Monoclinic HfZrV2S4Se4 from first principles

This crystal was derived from HfTiS2Se2 (P-3m1; itself made from HfS2 by substitution) by replacing 50% of the Hf by Zr in an ordered pattern, then replacing Ti by V.

Structure relaxed by rev-vdW-DF2 in the program VASP. Also run on that structure: r2SCAN+rVV10 (VASP).

Computing times, on virtual CPUs of a shared Intel Xeon server
Method | k-points | One run
rev-vdW-DF2 (VASP) | 8×5×8 | not given
r2SCAN+rVV10 (VASP) | 8×5×8 | not given
PBEsol+DMFT (w2dynamics) | 10×6×10 | 15 min on 16 CPUs
One run is the wall time to compute the 12-atom cell from scratch, at fixed geometry with those k-points, plus any analysis of its bands, orbitals and charges, which differs between methods. DMFT's k-points and times are for primitive cells, which can have fewer atoms, and one run covers its bands and all the iterations of its loop.

A machine-learned potential finds that this structure, once disturbed, distorts and gains at least 7 meV per atom. The formation energy's elemental references include the S8 molecule. The density of states is a broadened average over interpolated bands, and can be 20% or more from the value at the Fermi level itself. The spins were started parallel, and another order may lie lower.

data_HfZrV2S4Se4
_symmetry_space_group_name_H-M 'C2/m'
_symmetry_Int_Tables_number 12
_cell_length_a 24.042
_cell_length_b 3.495
_cell_length_c 6.197
_cell_angle_alpha 90
_cell_angle_beta 104.71
_cell_angle_gamma 90
loop_
_atom_site_label
_atom_site_fract_x
_atom_site_fract_y
_atom_site_fract_z
S1 0.3086 0 0.1473
S2 0.197 0 0.3607
V1 0.7447 0 0.2176
Se1 0.0723 0 0.9048
Se2 0.5729 0 0.3998
Zr1 0 0 0.5
Hf1 0 0.5 0

Formation energy (eV/atom): rev-vdW-DF2 gives −1.091
Spin moment per atom (μB): rev-vdW-DF2 gives 0.18, r2SCAN+rVV10 gives 0.18
Volume per atom (Å³): rev-vdW-DF2 gives 20.98
Density of states within 0.4 eV of E_F (states/eV per atom): rev-vdW-DF2 gives 0.46, r2SCAN+rVV10 gives 0.34

It has no band gap in rev-vdW-DF2, and the states at the Fermi level are mainly V d. Dynamical mean-field theory (PBEsol+DMFT in w2dynamics; U = 4.9 eV and J = 0.64 eV on V d; a static U of 3 eV on S p and 3 eV on Se p) describes the paramagnet at 600 K. Such results depend on U and J, and some true Mott insulators stay metals. The paramagnet is a metal whose quasiparticles are damped, so its mass enhancement is rough. It has a mass enhancement of 2.0 and unscreened d moments of up to 1.0 μB.